Orthorhombic YNiGeSi from first principles

The starting structure is a calculated one from the Open Quantum Materials Database.

r2SCAN: meta-GGA DFT (VASP), gave the structure
PET-OMat-S: machine-learned potential, relaxed for itself

Computing times, on virtual CPUs of a shared Intel Xeon server
Method | k-points | One run
r2SCAN (VASP) | 9×9×9 | not given
r2SCAN (GPAW) | 9×9×9 | 13 min on 8 CPUs
rMS-RPBEl (VASP) | 9×9×9 | not given
PET-OMat-S | n/a | under 1 s on 1 CPU
One run is the wall time to compute the 8-atom cell from scratch, at fixed geometry with those k-points, plus any analysis of its bands, orbitals and charges, which differs between methods.

The properties listed below are for a state with no moment on Ni. The density of states is a broadened average over interpolated bands, and can be 20% or more from the value at the Fermi level itself.

Property | r2SCAN | PET-OMat-S
Formation energy (eV/atom) | −0.856 | −0.811
Volume per atom (Å³) | 16.77 | 16.99
Bulk modulus (GPa) | n/a | 108
Density of states at E_F (states/eV per atom) | 0.34 | n/a

It has no band gap in r2SCAN, and the states at the Fermi level are mainly Ni d and Y d.

At 0 K, PET-OMat-S finds no imaginary vibration in a supercell of 32 atoms.

Orthorhombic, Cmcm (No. 63), with a = 4.016 Å, b = 16.676 Å, c = 4.006 Å
Si 4c (0, 0.7497, 1/4)
Ni 4c (0, 0.3178, 1/4)
Ge 4c (0, 0.4564, 1/4)
Y 4c (0, 0.1096, 1/4)